Sn2PtS6 (C2/m)

The starting structure is that of SnS2 (P-3m1), with 1/3 of the Sn replaced by Pt in one ordered arrangement.

How was it computed?
VASP relaxed the cell in r2SCAN+D3(BJ), with PBE PAW potentials (S, Sn_d, Pt), a 450 eV cutoff, Gaussian smearing of 0.02 eV. That geometry also served for the hybrid HSE06@PBE (GPAW). A copy was also relaxed with rev-vdW-DF2 (VASP).

Computing times, on virtual CPUs of a shared Intel Xeon server
Method | k-points | One run
r2SCAN+D3(BJ) (VASP) | 8×8×3 | not given
r2SCAN+D3(BJ) (GPAW) | 8×8×3 | 7.3 min on 8 CPUs
rev-vdW-DF2 (VASP) | 8×8×3 | not given
r2SCAN+rVV10 (VASP) | 8×8×3 | not given
HSE06@PBE (GPAW) | 4×4×2 | 5.9 min on 2 CPUs
One run is the wall time to compute the 9-atom cell from scratch, at fixed geometry with those k-points, plus any analysis of its bands, orbitals and charges, which differs between methods.

Spin-orbit coupling is left out of the properties listed below, though the crystal holds Pt. The formation energy's elemental references include the S8 molecule.

Where are the atoms?
The crystal is monoclinic, C2/m (No. 12), with a = 13.118 Å, b = 3.623 Å, c = 8.419 Å, β = 103.7°. Its sites are S 4i (0.5272, 0, 0.327), 4i (0.1381, 0, 0.037), 4i (0.1827, 0, 0.628); Sn 4i (0.3350, 0, 0.167); Pt 2c (0, 0, 1/2). Sn has 6 S at 2.55 to 2.58 Å; Pt has 6 S at 2.38 to 2.40 Å.

What does the calculation predict?
Property | r2SCAN+D3(BJ) | HSE06@PBE | rev-vdW-DF2
Band gap (eV) | 1.54 | 1.97 | 0.99
Formation energy (eV/atom) | −0.573 | n/a | −0.523
Volume per atom (Å³) | 21.60 | n/a | 21.53
Harmonic-mean electron mass (m_e) | 0.464 | n/a | 0.438
Harmonic-mean hole mass (m_e) | 0.85 | n/a | 0.54

In r2SCAN+D3(BJ) the gap is indirect; the valence edge is mainly S p; the conduction edge is mainly Pt d and S p.

What is known of its stability?
At 0 K, the machine-learned potential SevenNet-0+D3(BJ) finds no imaginary vibration in a supercell of 36 atoms.